Relaxed structures: Ca5In4Sn

In Ca5In4Sn, every In atom was replaced by Al, Ga, Cd or Tl. Each began in the structure of Ca5In4Sn, and the atoms and the lattice relaxed within its symmetry.

Ca5In4Sn (P4/mmm), unstable to distortion according to a learned potential, relaxed in PBEsol (doubtful: the k-mesh, or the interpolation on it, may be too coarse):
{"group": "P4/mmm", "cell": {"a": 3.81, "c": 18.824}, "sites": [["Ca", "1a", 0, 0, 0], ["Ca", "2g", 0, 0, 0.199], ["Ca", "2g", 0, 0, 0.3984], ["In", "2h", 0.5, 0.5, 0.1008], ["In", "2h", 0.5, 0.5, 0.2956], ["Sn", "1d", 0.5, 0.5, 0.5]]}

Ca5In4Sn (P4/mmm), unstable to distortion according to a learned potential, relaxed in HSE06 (doubtful: the k-mesh, or the interpolation on it, may be too coarse):
{"group": "P4/mmm", "cell": {"a": 3.871, "c": 19.177}, "sites": [["Ca", "1a", 0, 0, 0], ["Ca", "2g", 0, 0, 0.1987], ["Ca", "2g", 0, 0, 0.3981], ["In", "2h", 0.5, 0.5, 0.101], ["In", "2h", 0.5, 0.5, 0.2944], ["Sn", "1d", 0.5, 0.5, 0.5]]}

Ca5Al4Sn (P4/mmm), unstable to distortion according to a learned potential, relaxed in PBEsol:
{"group": "P4/mmm", "cell": {"a": 3.691, "c": 18.481}, "sites": [["Al", "2h", 0.5, 0.5, 0.1002], ["Al", "2h", 0.5, 0.5, 0.2875], ["Ca", "1a", 0, 0, 0], ["Ca", "2g", 0, 0, 0.1947], ["Ca", "2g", 0, 0, 0.3907], ["Sn", "1d", 0.5, 0.5, 0.5]]}

Ca5Al4Sn (P4/mmm), unstable to distortion according to a learned potential, relaxed in HSE06:
{"group": "P4/mmm", "cell": {"a": 3.741, "c": 18.725}, "sites": [["Al", "2h", 0.5, 0.5, 0.1013], ["Al", "2h", 0.5, 0.5, 0.286], ["Ca", "1a", 0, 0, 0], ["Ca", "2g", 0, 0, 0.1948], ["Ca", "2g", 0, 0, 0.3906], ["Sn", "1d", 0.5, 0.5, 0.5]]}

Ca5Ga4Sn (P4/mmm), unstable to distortion according to a learned potential, relaxed in PBEsol:
{"group": "P4/mmm", "cell": {"a": 3.617, "c": 18.543}, "sites": [["Ca", "1a", 0, 0, 0], ["Ca", "2g", 0, 0, 0.1946], ["Ca", "2g", 0, 0, 0.3881], ["Ga", "2h", 0.5, 0.5, 0.1011], ["Ga", "2h", 0.5, 0.5, 0.2867], ["Sn", "1d", 0.5, 0.5, 0.5]]}

Ca5Ga4Sn (P4/mmm), unstable to distortion according to a learned potential, relaxed in HSE06:
{"group": "P4/mmm", "cell": {"a": 3.68, "c": 18.908}, "sites": [["Ca", "1a", 0, 0, 0], ["Ca", "2g", 0, 0, 0.1949], ["Ca", "2g", 0, 0, 0.3886], ["Ga", "2h", 0.5, 0.5, 0.1028], ["Ga", "2h", 0.5, 0.5, 0.2855], ["Sn", "1d", 0.5, 0.5, 0.5]]}

Ca5Cd4Sn (P4/mmm), relaxed in PBEsol (doubtful: the k-mesh, or the interpolation on it, may be too coarse):
{"group": "P4/mmm", "cell": {"a": 3.748, "c": 19.062}, "sites": [["Ca", "1a", 0, 0, 0], ["Ca", "2g", 0, 0, 0.1988], ["Ca", "2g", 0, 0, 0.3975], ["Cd", "2h", 0.5, 0.5, 0.0987], ["Cd", "2h", 0.5, 0.5, 0.2973], ["Sn", "1d", 0.5, 0.5, 0.5]]}

Ca5Cd4Sn (P4/mmm), relaxed in HSE06 (doubtful: the k-mesh, or the interpolation on it, may be too coarse):
{"group": "P4/mmm", "cell": {"a": 3.829, "c": 19.472}, "sites": [["Ca", "1a", 0, 0, 0], ["Ca", "2g", 0, 0, 0.1995], ["Ca", "2g", 0, 0, 0.3987], ["Cd", "2h", 0.5, 0.5, 0.0992], ["Cd", "2h", 0.5, 0.5, 0.2978], ["Sn", "1d", 0.5, 0.5, 0.5]]}

Ca5Tl4Sn (P4/mmm), relaxed in PBEsol (doubtful: the k-mesh, or the interpolation on it, may be too coarse):
{"group": "P4/mmm", "cell": {"a": 3.831, "c": 18.94}, "sites": [["Ca", "1a", 0, 0, 0], ["Ca", "2g", 0, 0, 0.2], ["Ca", "2g", 0, 0, 0.4001], ["Sn", "1d", 0.5, 0.5, 0.5], ["Tl", "2h", 0.5, 0.5, 0.1009], ["Tl", "2h", 0.5, 0.5, 0.2976]]}

Ca5Tl4Sn (P4/mmm), relaxed in HSE06 (doubtful: the k-mesh, or the interpolation on it, may be too coarse):
{"group": "P4/mmm", "cell": {"a": 3.892, "c": 19.358}, "sites": [["Ca", "1a", 0, 0, 0], ["Ca", "2g", 0, 0, 0.1998], ["Ca", "2g", 0, 0, 0.4002], ["Sn", "1d", 0.5, 0.5, 0.5], ["Tl", "2h", 0.5, 0.5, 0.101], ["Tl", "2h", 0.5, 0.5, 0.2967]]}

Ca5Cd4Sn (P4/mmm), held on the lattice of Ca5In4Sn, relaxed in r2SCAN:
{"group": "P4/mmm", "cell": {"a": 3.859, "c": 19.008}, "sites": [["Ca", "1a", 0, 0, 0], ["Ca", "2g", 0, 0, 0.1995], ["Ca", "2g", 0, 0, 0.399], ["Cd", "2h", 0.5, 0.5, 0.0988], ["Cd", "2h", 0.5, 0.5, 0.2982], ["Sn", "1d", 0.5, 0.5, 0.5]]}

Ca5Cd4Sn (P4/mmm), held on the lattice of Ca5In4Sn, relaxed in PBEsol:
{"group": "P4/mmm", "cell": {"a": 3.81, "c": 18.823}, "sites": [["Ca", "1a", 0, 0, 0], ["Ca", "2g", 0, 0, 0.1993], ["Ca", "2g", 0, 0, 0.3985], ["Cd", "2h", 0.5, 0.5, 0.0987], ["Cd", "2h", 0.5, 0.5, 0.2982], ["Sn", "1d", 0.5, 0.5, 0.5]]}

Ca5Cd4Sn (P4/mmm), held on the lattice of Ca5In4Sn, relaxed in HSE06:
{"group": "P4/mmm", "cell": {"a": 3.873, "c": 19.162}, "sites": [["Ca", "1a", 0, 0, 0], ["Ca", "2g", 0, 0, 0.2], ["Ca", "2g", 0, 0, 0.3997], ["Cd", "2h", 0.5, 0.5, 0.0991], ["Cd", "2h", 0.5, 0.5, 0.299], ["Sn", "1d", 0.5, 0.5, 0.5]]}
